Relaxed structures: Sc2S3

One point defect at a time was put into Sc2S3: Sc vacancy (site 1 of 2); Sc vacancy (site 2 of 2); O interstitial. The perfect cell has 30 atoms. Its lattice was held, and the atoms relaxed.

A neutral Sc vacancy (site 1 of 2) in Sc2S3 (C2/c), 30-atom cell, spin-polarized, relaxed in r2SCAN:
{"group": "C2", "cell": {"a": 12.153, "b": 10.965, "c": 10.518, "beta": 114.47}, "sites": [["S", "4c", 0.002, 0.8302, 0.2438], ["S", "4c", 0.0035, 0.1729, 0.7605], ["S", "4c", 0.0045, 0.4953, 0.2605], ["S", "4c", 0.1594, 0.9948, 0.0684], ["S", "4c", 0.1609, 0.6684, 0.5706], ["S", "4c", 0.1692, 0.3322, 0.0851], ["S", "4c", 0.1695, 0.3378, 0.5863], ["S", "4c", 0.1757, 0.9978, 0.5952], ["S", "4c", 0.1759, 0.6698, 0.0938], ["Sc", "2a", 0, 0.1689, 0], ["Sc", "2a", 0, 0.8234, 0], ["Sc", "2b", 0, 0.5019, 0.5], ["Sc", "4c", 0.161, 0.9952, 0.8235], ["Sc", "4c", 0.1668, 0.3401, 0.8354], ["Sc", "4c", 0.1668, 0.6671, 0.3313], ["Sc", "4c", 0.1717, 0.3317, 0.3353]]}

A neutral Sc vacancy (site 1 of 2) in Sc2S3 (C2/c), 30-atom cell, spin-polarized, relaxed in PBEsol (doubtful):
{"group": "C2", "cell": {"a": 12.008, "b": 10.842, "c": 10.361, "beta": 114.47}, "sites": [["S", "4c", 0.0026, 0.171, 0.7576], ["S", "4c", 0.0027, 0.8266, 0.7588], ["S", "4c", 0.0042, 0.4959, 0.2582], ["S", "4c", 0.1605, 0.9961, 0.0708], ["S", "4c", 0.1609, 0.6709, 0.5705], ["S", "4c", 0.1681, 0.3324, 0.0845], ["S", "4c", 0.1686, 0.3375, 0.5864], ["S", "4c", 0.1737, 0.999, 0.5919], ["S", "4c", 0.1752, 0.6685, 0.0908], ["Sc", "2a", 0, 0.1693, 0], ["Sc", "2a", 0, 0.8243, 0], ["Sc", "2b", 0, 0.505, 0.5], ["Sc", "4c", 0.1608, 0.995, 0.8235], ["Sc", "4c", 0.166, 0.3396, 0.834], ["Sc", "4c", 0.1661, 0.6684, 0.3321], ["Sc", "4c", 0.1723, 0.3303, 0.3369]]}

A neutral Sc vacancy (site 2 of 2) in Sc2S3 (C2/c), 30-atom cell, spin-polarized, relaxed in r2SCAN:
{"group": "C2", "cell": {"a": 12.153, "b": 10.965, "c": 10.518, "beta": 114.47}, "sites": [["S", "4c", 0.0008, 0.8321, 0.7515], ["S", "4c", 0.0069, 0.1719, 0.7622], ["S", "4c", 0.0086, 0.4944, 0.2571], ["S", "4c", 0.1597, 0.9963, 0.0709], ["S", "4c", 0.1631, 0.6725, 0.5724], ["S", "4c", 0.1651, 0.3368, 0.0829], ["S", "4c", 0.1692, 0.3324, 0.5846], ["S", "4c", 0.1697, 0.995, 0.5935], ["S", "4c", 0.1736, 0.672, 0.0965], ["Sc", "2a", 0, 0.1704, 0], ["Sc", "2a", 0, 0.8259, 0], ["Sc", "2b", 0, 0.8314, 0.5], ["Sc", "4c", 0.1652, 0.3426, 0.8233], ["Sc", "4c", 0.1653, 0.9977, 0.8315], ["Sc", "4c", 0.1688, 0.6676, 0.3394], ["Sc", "4c", 0.1693, 0.3266, 0.3414]]}

A neutral Sc vacancy (site 2 of 2) in Sc2S3 (C2/c), 30-atom cell, spin-polarized, relaxed in PBEsol:
{"group": "C2", "cell": {"a": 12.008, "b": 10.842, "c": 10.361, "beta": 114.47}, "sites": [["S", "4c", 0.0016, 0.8319, 0.752], ["S", "4c", 0.0055, 0.1704, 0.759], ["S", "4c", 0.0081, 0.4947, 0.2605], ["S", "4c", 0.1607, 0.9978, 0.074], ["S", "4c", 0.1627, 0.6713, 0.5748], ["S", "4c", 0.1656, 0.3362, 0.0822], ["S", "4c", 0.1687, 0.9965, 0.591], ["S", "4c", 0.1704, 0.3325, 0.5847], ["S", "4c", 0.1725, 0.6708, 0.0939], ["Sc", "2a", 0, 0.1706, 0], ["Sc", "2a", 0, 0.8267, 0], ["Sc", "2b", 0, 0.8325, 0.5], ["Sc", "4c", 0.1644, 0.3426, 0.8231], ["Sc", "4c", 0.166, 0.9982, 0.8324], ["Sc", "4c", 0.1673, 0.6665, 0.3385], ["Sc", "4c", 0.169, 0.3275, 0.341]]}

A neutral O interstitial in Sc2S3 (C2/c), 30-atom cell, relaxed in r2SCAN:
31
Lattice="-1.0779 -5.4826 -5.9802 -1.0779 5.4826 -5.9802 8.6489 0 -5.9855" pbc="T T T"
S 7.004 2.602 -15.03
Sc 4.86 2.609 -13.538
S 5.924 -2.821 -12.01
S 2.529 -1.023 -12.018
S 6.012 0.904 -12.002
S 2.726 2.629 -11.997
Sc 0.476 -1.066 -10.55
Sc 7.18 -1.03 -10.601
Sc 3.798 -2.698 -10.532
Sc 6.963 2.742 -10.545
Sc 3.768 4.457 -10.521
Sc 0.638 2.571 -10.407
S -1.593 -1.011 -9.118
S 5.061 -1.029 -9.084
S 4.696 -4.567 -9.033
S 1.575 -2.768 -9.003
S 7.93 0.949 -9.007
S 4.816 2.686 -9.015
S 1.715 4.443 -9.021
S 1.509 0.775 -8.899
Sc -0.628 -2.829 -7.578
Sc 2.668 -4.548 -7.531
Sc -0.631 0.845 -7.537
Sc 5.907 0.893 -7.541
Sc 2.675 2.594 -7.501
O -0.284 -1.025 -6.503
S 6.865 -1.026 -6.052
S 0.471 2.701 -6.072
S 0.625 -4.505 -6.039
S 3.896 0.925 -6.015
S 0.955 -0.698 -5.336

A neutral O interstitial in Sc2S3 (C2/c), 30-atom cell, relaxed in PBEsol:
31
Lattice="-1.0691 -5.4212 -5.9079 -1.0691 5.4212 -5.9079 8.5158 0 -5.9019" pbc="T T T"
S 6.878 2.559 -14.847
Sc 4.772 2.586 -13.371
S 5.825 -2.784 -11.854
S 2.498 -0.999 -11.883
S 2.669 2.592 -11.853
S 5.878 0.882 -11.841
Sc 7.073 -1.005 -10.456
Sc 3.722 -2.673 -10.4
Sc 0.456 -1.049 -10.423
Sc 6.844 2.703 -10.406
Sc 3.694 4.416 -10.4
Sc 0.614 2.506 -10.285
S -1.604 -0.983 -9.002
S 4.952 -1.002 -8.967
S 4.638 -4.531 -8.929
S 1.545 -2.735 -8.898
S 7.83 0.936 -8.888
S 4.73 2.662 -8.902
S 1.632 4.413 -8.926
S 1.508 0.742 -8.786
Sc -0.626 -2.772 -7.473
Sc 2.615 -4.507 -7.445
Sc -0.629 0.831 -7.439
Sc 5.812 0.878 -7.443
Sc 2.62 2.573 -7.418
O -0.247 -0.988 -6.398
S 0.576 -4.483 -5.971
S 6.781 -1.001 -5.977
S 0.457 2.66 -5.996
S 3.802 0.905 -5.941
S 0.997 -0.679 -5.19
